Relaxed structures: Fe3Ga

In Fe3Ga, every Fe atom was replaced by Mn, Ni or Pt. Each began in the structure of Fe3Ga, and the atoms and the lattice relaxed within its symmetry.

Mn3Ga (Pm-3m), spin-polarized, relaxed in PBEsol (GPAW):
{"group": "Pm-3m", "cell": {"a": 3.597}, "sites": [["Ga", "1a", 0, 0, 0], ["Mn", "3c", 0, 0.5, 0.5]]}

Pt3Ga (Pm-3m), held on the lattice of Fe3Ga, relaxed in PBEsol (GPAW):
{"group": "Pm-3m", "cell": {"a": 3.618}, "sites": [["Ga", "1a", 0, 0, 0], ["Pt", "3c", 0, 0.5, 0.5]]}
